Relaxed structures: Ti2CN

The C and N atoms of Ti2CN were arranged in different patterns on the sites that they share. All patterns used one cell of 12 atoms with 6 of these sites, and the atoms and the lattice relaxed.

Ti2CN (Cm), relaxed in r2SCAN (VASP):
{"group": "Cm", "cell": {"a": 9.586, "b": 4.284, "c": 6.056, "beta": 108.41}, "sites": [["C", "2a", 0.0007, 0.5, 0.0003], ["C", "2a", 0.1659, 0, 0.3342], ["C", "2a", 0.1667, 0, 0.8321], ["N", "2a", 0.0009, 0.5, 0.5006], ["N", "2a", 0.3326, 0.5, 0.1677], ["N", "2a", 0.3333, 0.5, 0.6652], ["Ti", "2a", 0.0003, 0, 0.0003], ["Ti", "2a", 0.0034, 0, 0.5016], ["Ti", "2a", 0.1649, 0.5, 0.8337], ["Ti", "2a", 0.1664, 0.5, 0.3319], ["Ti", "2a", 0.3324, 0, 0.6671], ["Ti", "2a", 0.3325, 0, 0.1653]]}

Ti2CN (Cm), relaxed in PBEsol (Quantum ESPRESSO):
{"group": "Cm", "cell": {"a": 9.502, "b": 4.247, "c": 6.005, "beta": 108.42}, "sites": [["C", "2a", 0.0007, 0.5, 0.0003], ["C", "2a", 0.166, 0, 0.334], ["C", "2a", 0.1667, 0, 0.8323], ["N", "2a", 0.0008, 0.5, 0.5005], ["N", "2a", 0.3326, 0.5, 0.1675], ["N", "2a", 0.3333, 0.5, 0.6654], ["Ti", "2a", 0.0022, 0, 0.501], ["Ti", "2a", 0.1656, 0.5, 0.8334], ["Ti", "2a", 0.1667, 0.5, 0.3327], ["Ti", "2a", 0.3329, 0, 0.6668], ["Ti", "2a", 0.3329, 0, 0.1661], ["Ti", "2a", 0.4996, 0.5, 0.9999]]}

Ti2CN (Cm), relaxed in PBE (CP2K):
{"group": "Cm", "cell": {"a": 9.593, "b": 4.285, "c": 6.061, "beta": 108.41}, "sites": [["C", "2a", 0.0007, 0.5, 0.0003], ["C", "2a", 0.1659, 0, 0.3341], ["C", "2a", 0.1667, 0, 0.8322], ["N", "2a", 0.0009, 0.5, 0.5006], ["N", "2a", 0.3326, 0.5, 0.1676], ["N", "2a", 0.3333, 0.5, 0.6654], ["Ti", "2a", 0.0002, 0, 0.0003], ["Ti", "2a", 0.0033, 0, 0.5016], ["Ti", "2a", 0.1649, 0.5, 0.8337], ["Ti", "2a", 0.1664, 0.5, 0.3319], ["Ti", "2a", 0.3324, 0, 0.6672], ["Ti", "2a", 0.3326, 0, 0.1654]]}

Ti2CN (Cmmm), relaxed in r2SCAN (VASP):
{"group": "Cmmm", "cell": {"a": 4.283, "b": 4.286, "c": 4.279}, "sites": [["C", "2b", 0, 0.5, 0], ["N", "2d", 0, 0, 0.5], ["Ti", "2a", 0, 0, 0], ["Ti", "2c", 0, 0.5, 0.5]]}

Ti2CN (started in Cmmm), relaxed in PBEsol (Quantum ESPRESSO):
{"group": "C2/m", "cell": {"a": 4.247, "b": 4.248, "c": 4.242, "beta": 90.02}, "sites": [["C", "2b", 0, 0.5, 0], ["N", "2c", 0, 0, 0.5], ["Ti", "2a", 0, 0, 0], ["Ti", "2d", 0, 0.5, 0.5]]}

Ti2CN (started in Cmmm), relaxed in PBE (CP2K):
{"group": "C2/m", "cell": {"a": 4.286, "b": 4.288, "c": 4.282, "beta": 90.01}, "sites": [["C", "2b", 0, 0.5, 0], ["N", "2c", 0, 0, 0.5], ["Ti", "2a", 0, 0, 0], ["Ti", "2d", 0, 0.5, 0.5]]}

Ti2CN (C2/m), relaxed in r2SCAN (VASP):
{"group": "C2/m", "cell": {"a": 9.578, "b": 4.284, "c": 6.062, "beta": 108.44}, "sites": [["C", "2b", 0, 0.5, 0], ["C", "4i", 0.1672, 0, 0.8311], ["N", "2d", 0, 0.5, 0.5], ["N", "4i", 0.166, 0, 0.3358], ["Ti", "2a", 0, 0, 0], ["Ti", "2c", 0, 0, 0.5], ["Ti", "4i", 0.166, 0.5, 0.8334], ["Ti", "4i", 0.1673, 0.5, 0.3296]]}

Ti2CN (C2/m), relaxed in PBEsol (Quantum ESPRESSO):
{"group": "C2/m", "cell": {"a": 9.496, "b": 4.248, "c": 6.01, "beta": 108.44}, "sites": [["C", "2b", 0, 0.5, 0], ["C", "4i", 0.1672, 0, 0.8315], ["N", "2d", 0, 0.5, 0.5], ["N", "4i", 0.166, 0, 0.3353], ["Ti", "2a", 0, 0, 0], ["Ti", "2c", 0, 0, 0.5], ["Ti", "4i", 0.1663, 0.5, 0.8325], ["Ti", "4i", 0.1669, 0.5, 0.331]]}

Ti2CN (C2/m), relaxed in PBE (CP2K):
{"group": "C2/m", "cell": {"a": 9.585, "b": 4.286, "c": 6.067, "beta": 108.44}, "sites": [["C", "2b", 0, 0.5, 0], ["C", "4i", 0.1672, 0, 0.8314], ["N", "2d", 0, 0.5, 0.5], ["N", "4i", 0.166, 0, 0.3354], ["Ti", "2a", 0, 0, 0], ["Ti", "2c", 0, 0, 0.5], ["Ti", "4i", 0.1661, 0.5, 0.8333], ["Ti", "4i", 0.1672, 0.5, 0.3296]]}
